Relaxed structures: LaYAl2O6

In LaYAl2O6, one Al atom in 8 was replaced by Si, Cd or Pb. All runs used one cell of 40 atoms, in which the atoms and the lattice relaxed.

LaYAl2O6 (R32), relaxed in PBEsol (VASP):
{"group": "R32", "cell": {"a": 5.309, "c": 12.852}, "sites": [["Al", "6c", 0, 0, 0.2502], ["La", "3a", 0, 0, 0], ["O", "9d", 0, 0.4505, 0], ["O", "9e", 0, 0.5715, 0.5], ["Y", "3b", 0, 0, 0.5]]}

Si substituting for Al in LaYAl2O6 (R32), 1 in 8, spin-polarized, relaxed in PBEsol (VASP):
{"group": "R3", "cell": {"a": 10.563, "c": 12.879}, "sites": [["Al", "3a", 0, 0, 0.7513], ["Al", "9b", 0.1669, 0.8329, 0.5832], ["Al", "9b", 0.167, 0.3344, 0.0827], ["La", "3a", 0, 0, 0.9974], ["La", "9b", 0.0007, 0.4994, 0.001], ["O", "9b", 0.0022, 0.7226, 0.496], ["O", "9b", 0.006, 0.7713, 0.9956], ["O", "9b", 0.0579, 0.1596, 0.1696], ["O", "9b", 0.0593, 0.8939, 0.6656], ["O", "9b", 0.0688, 0.3948, 0.6754], ["O", "9b", 0.1146, 0.4442, 0.1692], ["O", "9b", 0.1612, 0.095, 0.3285], ["O", "9b", 0.1666, 0.0471, 0.834], ["Si", "3a", 0, 0, 0.2505], ["Y", "3a", 0, 0, 0.51], ["Y", "9b", 0.1668, 0.8292, 0.8294]]}

Cd substituting for Al in LaYAl2O6 (R32), 1 in 8, spin-polarized, relaxed in PBEsol (VASP):
{"group": "R3", "cell": {"a": 10.738, "c": 13.115}, "sites": [["Al", "3a", 0, 0, 0.7491], ["Al", "9b", 0.0003, 0.4998, 0.2507], ["Al", "9b", 0.0009, 0.5005, 0.7497], ["Cd", "3a", 0, 0, 0.2429], ["La", "3a", 0, 0, 0.003], ["La", "9b", 0.1677, 0.343, 0.3304], ["O", "9b", 0.0103, 0.218, 0.4938], ["O", "9b", 0.019, 0.2841, 0.9806], ["O", "9b", 0.0274, 0.1806, 0.1558], ["O", "9b", 0.0518, 0.6783, 0.1801], ["O", "9b", 0.0753, 0.9029, 0.6733], ["O", "9b", 0.1158, 0.6786, 0.6778], ["O", "9b", 0.1668, 0.0691, 0.8333], ["O", "9b", 0.1704, 0.1301, 0.349], ["Y", "3a", 0, 0, 0.4799], ["Y", "9b", 0.0216, 0.5156, 0.5003]]}

Pb substituting for Al in LaYAl2O6 (R32), 1 in 8, spin-polarized, relaxed in PBEsol (VASP):
{"group": "R3", "cell": {"a": 10.797, "c": 13.171}, "sites": [["Al", "3a", 0, 0, 0.7476], ["Al", "9b", 0.0004, 0.5009, 0.2506], ["Al", "9b", 0.166, 0.832, 0.0823], ["La", "3a", 0, 0, 0.995], ["La", "9b", 0.1645, 0.3434, 0.3291], ["O", "9b", 0.0148, 0.2168, 0.4926], ["O", "9b", 0.02, 0.282, 0.9788], ["O", "9b", 0.0295, 0.196, 0.1611], ["O", "9b", 0.0506, 0.6795, 0.1829], ["O", "9b", 0.0767, 0.9042, 0.6738], ["O", "9b", 0.1198, 0.6812, 0.6819], ["O", "9b", 0.1656, 0.0722, 0.8336], ["O", "9b", 0.1697, 0.1303, 0.3493], ["Pb", "3a", 0, 0, 0.2353], ["Y", "3a", 0, 0, 0.4805], ["Y", "9b", 0.0258, 0.5189, 0.4979]]}
